Relaxed structures: In3Ga3Al2N8

One point defect at a time was put into In3Ga3Al2N8: N vacancy (site 2 of 8); N vacancy (site 8 of 8); In-on-Ga antisite (site 3 of 3). The perfect cell has 32 atoms. Its lattice was held, and the atoms relaxed.

In3Ga3Al2N8 (Pm), relaxed in r2SCAN:
{"group": "Pm", "cell": {"a": 5.73, "b": 3.285, "c": 10.718, "beta": 90.2}, "sites": [["Al", "1a", 0.1676, 0, 0.502], ["Al", "1b", 0.6651, 0.5, 0.0044], ["Ga", "1a", 0.1651, 0, 0.9967], ["Ga", "1a", 0.8391, 0, 0.2412], ["Ga", "1b", 0.332, 0.5, 0.75], ["In", "1a", 0.836, 0, 0.7578], ["In", "1b", 0.3288, 0.5, 0.2498], ["In", "1b", 0.6713, 0.5, 0.4948], ["N", "1a", 0.1493, 0, 0.1751], ["N", "1a", 0.1822, 0, 0.6826], ["N", "1a", 0.8225, 0, 0.9568], ["N", "1a", 0.8677, 0, 0.4256], ["N", "1b", 0.3073, 0.5, 0.4498], ["N", "1b", 0.3387, 0.5, 0.9386], ["N", "1b", 0.6461, 0.5, 0.6919], ["N", "1b", 0.6809, 0.5, 0.1829]]}

In3Ga3Al2N8 (Pm), relaxed in PBEsol:
{"group": "Pm", "cell": {"a": 5.722, "b": 3.284, "c": 10.714, "beta": 90.14}, "sites": [["Al", "1a", 0.6649, 0, 0.004], ["Al", "1b", 0.1676, 0.5, 0.5021], ["Ga", "1a", 0.3317, 0, 0.7502], ["Ga", "1b", 0.1655, 0.5, 0.9966], ["Ga", "1b", 0.8385, 0.5, 0.2413], ["In", "1a", 0.3289, 0, 0.2499], ["In", "1a", 0.6713, 0, 0.4949], ["In", "1b", 0.8361, 0.5, 0.7578], ["N", "1a", 0.3078, 0, 0.4497], ["N", "1a", 0.3385, 0, 0.9383], ["N", "1a", 0.6466, 0, 0.6919], ["N", "1a", 0.6807, 0, 0.1829], ["N", "1b", 0.1497, 0.5, 0.1752], ["N", "1b", 0.1823, 0.5, 0.6829], ["N", "1b", 0.8232, 0.5, 0.9567], ["N", "1b", 0.867, 0.5, 0.4255]]}

A neutral N vacancy (site 2 of 8) in In3Ga3Al2N8 (Pm), 32-atom cell, relaxed in r2SCAN:
31
Lattice="0 -6.5699 0 5.7302 -3.2849 0.0097 0.0183 3.2849 10.7178" pbc="T T T"
Al 1.973 -3.285 0.073
N 4.877 -8.166 1.914
N 4.877 -4.974 1.914
N 1.87 -3.285 1.976
In 3.509 -6.57 2.548
Ga 0.91 -4.846 2.646
Ga 0.91 -1.724 2.646
In 3.893 -3.285 2.697
N 0.747 -4.904 4.608
N 0.747 -1.666 4.608
N 3.923 -6.57 4.747
N 3.972 -3.285 4.841
In 1.903 -3.285 5.347
In 1.867 0 5.311
Al 4.741 -4.955 5.361
Al 4.741 -1.615 5.361
N 4.687 -4.944 7.307
N 4.687 -1.626 7.307
N 2.035 0 7.434
N 2.046 -3.285 7.469
Ga 3.871 -3.285 8.01
In 0.933 -1.635 8.113
Ga 3.837 0 8.055
In 0.933 1.635 8.113
N 3.899 -3.285 10.035
N 3.849 0 10.08
N 1.095 -1.658 10.274
N 1.095 1.658 10.274
Al 2.043 -3.285 10.595
Ga 4.854 -4.939 10.724
Ga 4.854 -1.631 10.724

A neutral N vacancy (site 2 of 8) in In3Ga3Al2N8 (Pm), 32-atom cell, relaxed in PBEsol:
31
Lattice="0 -6.5681 0 5.722 -3.2841 0.0072 0.0136 3.2841 10.7141" pbc="T T T"
Al 1.97 -3.284 0.068
N 4.864 -8.164 1.911
N 4.864 -4.972 1.911
N 1.868 -3.284 1.975
In 3.51 -6.568 2.551
Ga 0.911 -4.85 2.64
Ga 0.911 -1.718 2.64
In 3.884 -3.284 2.696
N 0.751 -4.905 4.599
N 0.751 -1.663 4.599
N 3.916 -6.568 4.739
N 3.963 -3.284 4.835
In 1.897 -3.284 5.342
In 1.865 0 5.312
Al 4.734 -4.953 5.357
Al 4.734 -1.615 5.357
N 4.678 -4.942 7.306
N 4.678 -1.626 7.306
N 2.027 0 7.43
N 2.038 -3.284 7.461
Ga 3.864 -3.284 8.01
In 0.931 -1.637 8.114
Ga 3.832 0 8.052
In 0.931 1.637 8.114
N 3.888 -3.284 10.03
N 3.839 0 10.07
N 1.081 -1.656 10.271
N 1.081 1.656 10.271
Al 2.031 -3.284 10.608
Ga 4.837 -4.937 10.716
Ga 4.837 -1.631 10.716

A neutral N vacancy (site 8 of 8) in In3Ga3Al2N8 (Pm), 32-atom cell, spin-polarized, relaxed in r2SCAN:
31
Lattice="0 -6.5699 0 5.7302 -3.2849 0.0097 0.0183 3.2849 10.7178" pbc="T T T"
Al 1.868 -6.541 0.018
Ga 4.777 -4.927 0.013
Al 1.868 -3.314 0.018
N 4.876 -8.212 1.9
N 1.816 -6.549 1.937
N 4.886 -4.927 1.93
N 1.816 -3.306 1.937
Ga 0.964 -1.642 2.538
Ga 0.922 -4.927 2.607
In 3.823 -6.578 2.656
In 3.823 -3.277 2.656
N 0.91 -1.642 4.511
N 0.823 -4.927 4.587
N 4.045 -6.559 4.83
N 4.045 -3.296 4.83
Al 4.903 -4.927 5.148
In 1.96 -3.296 5.359
Al 4.84 -1.642 5.409
In 1.96 0.011 5.359
N 4.73 -1.642 7.337
N 2.04 -3.231 7.469
N 2.04 -0.054 7.469
In 0.601 -1.642 7.989
Ga 3.829 -3.201 8.13
Ga 3.829 -0.084 8.13
In 0.992 1.642 8.135
N 3.769 -3.261 10.131
N 3.769 -0.024 10.131
N 0.967 -1.642 10.18
N 1.01 1.642 10.27
Ga 4.778 -4.927 10.697

A neutral N vacancy (site 8 of 8) in In3Ga3Al2N8 (Pm), 32-atom cell, spin-polarized, relaxed in PBEsol:
31
Lattice="0 -6.5681 0 5.722 -3.2841 0.0072 0.0136 3.2841 10.7141" pbc="T T T"
Al 1.869 -6.54 0.014
Ga 4.769 -4.926 0.008
Al 1.869 -3.313 0.014
N 4.866 -8.21 1.898
N 1.817 -6.548 1.936
N 4.877 -4.926 1.926
N 1.817 -3.305 1.936
Ga 0.965 -1.642 2.54
Ga 0.924 -4.926 2.604
In 3.819 -6.575 2.66
In 3.819 -3.277 2.66
N 0.908 -1.642 4.511
N 0.821 -4.926 4.581
N 4.031 -6.559 4.829
N 4.031 -3.294 4.829
Al 4.891 -4.926 5.168
In 1.951 -3.296 5.356
Al 4.829 -1.642 5.407
In 1.951 0.012 5.356
N 4.719 -1.642 7.337
N 2.028 -3.23 7.463
N 2.028 -0.054 7.463
In 0.603 -1.642 7.987
Ga 3.82 -3.204 8.122
Ga 3.82 -0.08 8.122
In 0.986 1.642 8.131
N 3.763 -3.262 10.118
N 3.763 -0.022 10.118
N 0.959 -1.642 10.171
N 1.002 1.642 10.264
Ga 4.764 -4.926 10.69

A neutral In-on-Ga antisite (site 3 of 3) in In3Ga3Al2N8 (Pm), 32-atom cell, relaxed in r2SCAN:
32
Lattice="0 -6.5699 0 5.7302 -3.2849 0.0097 0.0183 3.2849 10.7178" pbc="T T T"
Al 1.925 -6.556 0.044
Al 1.925 -3.299 0.044
N 4.878 -4.927 1.871
N 4.879 -8.212 2.037
N 1.837 -6.569 1.962
N 1.837 -3.286 1.962
Ga 0.945 -4.927 2.621
Ga 0.928 -1.642 2.577
In 3.844 -6.546 2.719
In 3.844 -3.309 2.719
N 0.785 -4.927 4.582
N 0.761 -1.642 4.556
N 3.983 -6.563 4.853
N 3.983 -3.292 4.853
In 1.894 -3.279 5.302
In 1.894 -0.006 5.302
Al 4.784 -4.927 5.41
Al 4.792 -1.642 5.38
N 4.703 -4.927 7.348
N 4.709 -1.642 7.304
N 2.034 -3.292 7.402
N 2.034 0.007 7.402
Ga 3.832 -3.263 8.015
Ga 3.832 -0.022 8.015
In 0.978 -1.642 8.108
In 0.954 1.642 8.123
N 3.736 -3.181 10.007
N 3.736 -0.104 10.007
N 1.134 -1.642 10.229
N 1.033 1.642 10.258
In 4.777 -4.927 10.668
Ga 4.783 -1.642 10.676

A neutral In-on-Ga antisite (site 3 of 3) in In3Ga3Al2N8 (Pm), 32-atom cell, relaxed in PBEsol:
32
Lattice="0 -6.5681 0 5.722 -3.2841 0.0072 0.0136 3.2841 10.7141" pbc="T T T"
Al 1.923 -6.556 0.04
Al 1.923 -3.296 0.04
N 4.869 -4.926 1.87
N 4.869 -8.21 2.035
N 1.835 -6.567 1.961
N 1.835 -3.285 1.961
Ga 0.947 -4.926 2.619
Ga 0.929 -1.642 2.578
In 3.837 -6.544 2.718
In 3.837 -3.308 2.718
N 0.787 -4.926 4.577
N 0.762 -1.642 4.553
N 3.972 -6.561 4.848
N 3.972 -3.291 4.848
In 1.888 -3.278 5.302
In 1.888 -0.006 5.302
Al 4.775 -4.926 5.407
Al 4.782 -1.642 5.375
N 4.693 -4.926 7.346
N 4.699 -1.642 7.302
N 2.025 -3.292 7.398
N 2.025 0.008 7.398
Ga 3.825 -3.263 8.011
Ga 3.825 -0.021 8.011
In 0.971 -1.642 8.106
In 0.949 1.642 8.121
N 3.729 -3.181 10
N 3.729 -0.103 10
N 1.124 -1.642 10.223
N 1.023 1.642 10.253
In 4.763 -4.926 10.664
Ga 4.771 -1.642 10.67
